Relaxed structures: TaRuNiCu

In TaRuNiCu, every Ru atom was replaced by Co or W. Each began in the structure of TaRuNiCu, and the atoms and the lattice relaxed within its symmetry.

TaRuNiCu (Pmmm), relaxed in mBEEF (VASP):
{"group": "Pmmm", "cell": {"a": 3.477, "b": 3.766, "c": 3.952}, "sites": [["Cu", "1g", 0, 0.5, 0.5], ["Ni", "1d", 0.5, 0, 0.5], ["Ru", "1f", 0.5, 0.5, 0], ["Ta", "1a", 0, 0, 0]]}

TaRuNiCu (Pmmm), relaxed in HSE12 (our DFT code):
{"group": "Pmmm", "cell": {"a": 3.425, "b": 3.809, "c": 4.019}, "sites": [["Cu", "1g", 0, 0.5, 0.5], ["Ni", "1d", 0.5, 0, 0.5], ["Ru", "1f", 0.5, 0.5, 0], ["Ta", "1a", 0, 0, 0]]}

TaCoNiCu (Pmmm), relaxed in PBEsol (our DFT code):
{"group": "Pmmm", "cell": {"a": 3.395, "b": 3.676, "c": 3.901}, "sites": [["Co", "1f", 0.5, 0.5, 0], ["Cu", "1g", 0, 0.5, 0.5], ["Ni", "1d", 0.5, 0, 0.5], ["Ta", "1a", 0, 0, 0]]}

TaCoNiCu (Pmmm), relaxed in mBEEF (VASP):
{"group": "Pmmm", "cell": {"a": 3.385, "b": 3.656, "c": 3.907}, "sites": [["Co", "1f", 0.5, 0.5, 0], ["Cu", "1g", 0, 0.5, 0.5], ["Ni", "1d", 0.5, 0, 0.5], ["Ta", "1a", 0, 0, 0]]}

TaCoNiCu (Pmmm), relaxed in r2SCAN+rVV10 (our DFT code):
{"group": "Pmmm", "cell": {"a": 3.4, "b": 3.69, "c": 3.884}, "sites": [["Co", "1f", 0.5, 0.5, 0], ["Cu", "1g", 0, 0.5, 0.5], ["Ni", "1d", 0.5, 0, 0.5], ["Ta", "1a", 0, 0, 0]]}

TaCoNiCu (Pmmm), relaxed in HSE06 (our DFT code) (doubtful: a missing or small moment may come from starting with too little spin, or none):
{"group": "Pmmm", "cell": {"a": 3.377, "b": 3.738, "c": 3.899}, "sites": [["Co", "1f", 0.5, 0.5, 0], ["Cu", "1g", 0, 0.5, 0.5], ["Ni", "1d", 0.5, 0, 0.5], ["Ta", "1a", 0, 0, 0]]}

TaCoNiCu (Pmmm), relaxed in HSE12 (our DFT code) (doubtful: a missing or small moment may come from starting with too little spin, or none):
{"group": "Pmmm", "cell": {"a": 3.383, "b": 3.765, "c": 3.849}, "sites": [["Co", "1f", 0.5, 0.5, 0], ["Cu", "1g", 0, 0.5, 0.5], ["Ni", "1d", 0.5, 0, 0.5], ["Ta", "1a", 0, 0, 0]]}

TaWNiCu (Pmmm), relaxed in PBEsol (our DFT code):
{"group": "Pmmm", "cell": {"a": 3.762, "b": 3.783, "c": 3.843}, "sites": [["Cu", "1d", 0.5, 0, 0.5], ["Ni", "1f", 0.5, 0.5, 0], ["Ta", "1a", 0, 0, 0], ["W", "1g", 0, 0.5, 0.5]]}

TaWNiCu (Pmmm), relaxed in mBEEF (VASP):
{"group": "Pmmm", "cell": {"a": 3.744, "b": 3.765, "c": 3.831}, "sites": [["Cu", "1g", 0, 0.5, 0.5], ["Ni", "1f", 0.5, 0.5, 0], ["Ta", "1a", 0, 0, 0], ["W", "1d", 0.5, 0, 0.5]]}

TaWNiCu (Pmmm), relaxed in r2SCAN+rVV10 (our DFT code):
{"group": "Pmmm", "cell": {"a": 3.767, "b": 3.786, "c": 3.85}, "sites": [["Cu", "1d", 0.5, 0, 0.5], ["Ni", "1f", 0.5, 0.5, 0], ["Ta", "1a", 0, 0, 0], ["W", "1g", 0, 0.5, 0.5]]}

TaWNiCu (Pmmm), relaxed in HSE06 (our DFT code):
{"group": "Pmmm", "cell": {"a": 3.737, "b": 3.78, "c": 3.934}, "sites": [["Cu", "1g", 0, 0.5, 0.5], ["Ni", "1f", 0.5, 0.5, 0], ["Ta", "1a", 0, 0, 0], ["W", "1d", 0.5, 0, 0.5]]}

TaWNiCu (Pmmm), relaxed in HSE12 (our DFT code):
{"group": "Pmmm", "cell": {"a": 3.711, "b": 3.772, "c": 3.959}, "sites": [["Cu", "1g", 0, 0.5, 0.5], ["Ni", "1f", 0.5, 0.5, 0], ["Ta", "1a", 0, 0, 0], ["W", "1d", 0.5, 0, 0.5]]}

TaCoNiCu (Pmmm), held on the lattice of TaRuNiCu, spin-polarized, relaxed in r2SCAN (our DFT code):
{"group": "Pmmm", "cell": {"a": 3.501, "b": 3.789, "c": 3.974}, "sites": [["Co", "1f", 0.5, 0.5, 0], ["Cu", "1g", 0, 0.5, 0.5], ["Ni", "1d", 0.5, 0, 0.5], ["Ta", "1a", 0, 0, 0]]}

TaCoNiCu (Pmmm), held on the lattice of TaRuNiCu, spin-polarized, relaxed in PBEsol (our DFT code):
{"group": "Pmmm", "cell": {"a": 3.505, "b": 3.767, "c": 3.945}, "sites": [["Co", "1f", 0.5, 0.5, 0], ["Cu", "1g", 0, 0.5, 0.5], ["Ni", "1d", 0.5, 0, 0.5], ["Ta", "1a", 0, 0, 0]]}

TaCoNiCu (Pmmm), held on the lattice of TaRuNiCu, spin-polarized, relaxed in mBEEF (VASP) (doubtful):
{"group": "Pmmm", "cell": {"a": 3.477, "b": 3.766, "c": 3.952}, "sites": [["Co", "1f", 0.5, 0.5, 0], ["Cu", "1g", 0, 0.5, 0.5], ["Ni", "1d", 0.5, 0, 0.5], ["Ta", "1a", 0, 0, 0]]}

TaCoNiCu (Pmmm), held on the lattice of TaRuNiCu, spin-polarized, relaxed in r2SCAN+rVV10 (our DFT code):
{"group": "Pmmm", "cell": {"a": 3.494, "b": 3.777, "c": 3.957}, "sites": [["Co", "1f", 0.5, 0.5, 0], ["Cu", "1g", 0, 0.5, 0.5], ["Ni", "1d", 0.5, 0, 0.5], ["Ta", "1a", 0, 0, 0]]}

TaCoNiCu (Pmmm), held on the lattice of TaRuNiCu, spin-polarized, relaxed in HSE06 (our DFT code) (doubtful):
{"group": "Pmmm", "cell": {"a": 3.448, "b": 3.804, "c": 4.015}, "sites": [["Co", "1f", 0.5, 0.5, 0], ["Cu", "1g", 0, 0.5, 0.5], ["Ni", "1d", 0.5, 0, 0.5], ["Ta", "1a", 0, 0, 0]]}
